Relaxed structures: Sn2STe

Films of Sn2STe with (11-20) faces were cut to different thicknesses. Each has the bulk's composition, and bare surfaces. Indices refer to the conventional cell of the ordered crystal (R-3m). On the cubic axes of the simpler crystal in which S and Te aren't told apart, (11-20) is of the type {110}. The in-plane lattice was held at the bulk's, and all atoms relaxed.

The (11-20) surface of Sn2STe (R-3m), 4.3 Å film, relaxed in PBEsol (GPAW):
8
Lattice="7.2972 -0.0011 0 -2.4814 6.9417 0 0 0 15.1324" pbc="T T F"
Te 3.649 -0.001 6.532
Sn 1.069 1.832 6.547
Sn 3.747 5.109 6.547
S -1.241 3.471 7.061
S 0 0 8.071
Sn 4.988 1.638 8.586
Te 2.408 3.47 8.601
Sn -0.172 5.303 8.586

The (11-20) surface of Sn2STe (R-3m), 6.4 Å film, relaxed in PBEsol (GPAW):
12
Lattice="7.2972 -0.0011 0 -2.4814 6.9417 0 0 0 17.2648" pbc="T T F"
Te 3.649 -0.001 6.454
Sn 0.969 1.636 6.62
Sn 3.847 5.305 6.62
S -1.241 3.471 6.824
S 0 0 8.632
Sn 4.928 1.773 8.632
Te 2.408 3.47 8.632
Sn -0.112 5.168 8.632
S -1.241 3.471 10.44
Sn 0.969 1.636 10.645
Sn 3.847 5.305 10.645
Te 3.649 -0.001 10.811

The (11-20) surface of Sn2STe (R-3m), 8.5 Å film, relaxed in PBEsol (GPAW):
16
Lattice="7.2972 -0.0011 0 -2.4814 6.9417 0 0 0 19.3972" pbc="T T F"
Te 3.649 -0.001 6.442
Sn 0.977 1.687 6.534
Sn 3.838 5.253 6.534
S -1.241 3.471 6.781
S 0 0 8.305
Sn 4.982 1.718 8.441
Te 2.408 3.47 8.429
Sn -0.167 5.222 8.441
Te 3.649 -0.001 10.968
Sn 1.074 1.751 10.956
Sn 3.742 5.189 10.956
S -1.241 3.471 11.092
S 0 0 12.617
Sn 5.079 1.782 12.864
Sn -0.263 5.158 12.864
Te 2.408 3.47 12.955
